Relaxed structures: ZrTiPb2

A uniaxial stress strained ZrTiPb2 along [100]. Positive strain is tensile. Indices refer to the conventional cell of the ordered crystal (Pmma). The atoms and the rest of the lattice relaxed, so that the only stress is the imposed one.

ZrTiPb2 (Pmma), +1% uniaxial strain along [100], relaxed in LDA (Quantum ESPRESSO):
{"group": "Pmma", "cell": {"a": 8.346, "b": 4.086, "c": 5.019}, "sites": [["Pb", "2b", 0, 0.5, 0], ["Pb", "2c", 0, 0, 0.5], ["Ti", "2f", 0.25, 0.5, 0.4856], ["Zr", "2e", 0.25, 0, 0.984]]}

ZrTiPb2 (Pmma), +2% uniaxial strain along [100], relaxed in LDA (Quantum ESPRESSO):
{"group": "Pmma", "cell": {"a": 8.428, "b": 4.064, "c": 5.007}, "sites": [["Pb", "2b", 0, 0.5, 0], ["Pb", "2c", 0, 0, 0.5], ["Ti", "2f", 0.25, 0.5, 0.483], ["Zr", "2e", 0.25, 0, 0.9813]]}

ZrTiPb2 (Pmma), +3% uniaxial strain along [100], relaxed in LDA (Quantum ESPRESSO):
{"group": "Pmma", "cell": {"a": 8.511, "b": 4.041, "c": 4.998}, "sites": [["Pb", "2b", 0, 0.5, 0], ["Pb", "2c", 0, 0, 0.5], ["Ti", "2f", 0.25, 0.5, 0.4797], ["Zr", "2e", 0.25, 0, 0.9777]]}

ZrTiPb2 (Pmma), +3% uniaxial strain along [100], other dimensions held, relaxed in LDA (Quantum ESPRESSO):
{"group": "Pmma", "cell": {"a": 8.511, "b": 4.11, "c": 5.032}, "sites": [["Pb", "2b", 0, 0.5, 0], ["Pb", "2c", 0, 0, 0.5], ["Ti", "2f", 0.25, 0.5, 0.4849], ["Zr", "2e", 0.25, 0, 0.9832]]}
